Monoclinic Ge2SbS3 from first principles

The starting structure is a calculated one from the Alexandria database (agm003407681).

Method
Our DFT code relaxed the cell in r2SCAN+rVV10, with our DFT code's soft PAW datasets, plane waves to 500 eV, Gaussian smearing of 0.1 eV. A copy was also relaxed with rVV10 (our DFT code).

Computing times, on virtual CPUs of a shared AMD EPYC server
Method | k-points | One run
r2SCAN+rVV10 (our DFT code) | 4×8×3 | 75 s on 1 CPU
r2SCAN+rVV10 (VASP) | 4×8×3 | not given
rVV10 (our DFT code) | 4×8×3 | 78 s on 1 CPU
r2SCAN+SOC (our DFT code) | 4×8×3 | 84 s on 2 CPUs
HSE06 (our DFT code) | 4×8×3 | 80 s on 4 CPUs
One run is the wall time to compute the 12-atom cell from scratch, at fixed geometry with those k-points, plus any analysis of its bands, orbitals and charges, which differs between methods.

The formation energy's elemental references include the S8 molecule. The density of states is a broadened average over interpolated bands, and can be 20% or more from the value at the Fermi level itself.

Structure
The crystal is monoclinic, P21/m (No. 11), with a = 7.526 Å, b = 3.563 Å, c = 10.542 Å, β = 90.7°. Its sites are S 2e (0.482, 1/4, 0.2578), 2e (0.169, 1/4, 0.8982), 2e (0.187, 1/4, 0.5438); Ge 2e (0.015, 3/4, 0.6350), 2e (0.651, 1/4, 0.0441); Sb 2e (0.256, 3/4, 0.2167).

Properties
Formation energy (eV/atom): r2SCAN+rVV10 gives −0.237, rVV10 gives −0.273
Volume per atom (Å³): r2SCAN+rVV10 gives 23.55, rVV10 gives 25.05
Bulk modulus (GPa): rVV10 gives 23
Density of states within 0.4 eV of E_F (states/eV per atom): r2SCAN+rVV10 gives 0.19, rVV10 gives 0.22
Shear modulus (GPa): rVV10 gives 12
Highest phonon at Γ (cm⁻¹): rVV10 gives 340

It has no band gap in r2SCAN+rVV10, and the states at the Fermi level are mainly S p and Sb p. It has none in HSE06 either.

Stability
At 0 K, rVV10 finds no imaginary vibration at the zone centre.